Relaxed structures: Pb2NbZrO6

In Pb2NbZrO6, every Pb atom was replaced by Ge, Sn or Ba. Each began in the structure of Pb2NbZrO6, and the atoms and the lattice relaxed within its symmetry.

Ba2NbZrO6 (P4/mmm), held on the lattice of Pb2NbZrO6, relaxed in PBEsol (VASP):
{"group": "P4/mmm", "cell": {"a": 4.091, "c": 8.188}, "sites": [["Ba", "2h", 0.5, 0.5, 0.2485], ["Nb", "1a", 0, 0, 0], ["O", "2e", 0, 0.5, 0.5], ["O", "2f", 0, 0.5, 0], ["O", "2g", 0, 0, 0.2443], ["Zr", "1b", 0, 0, 0.5]]}
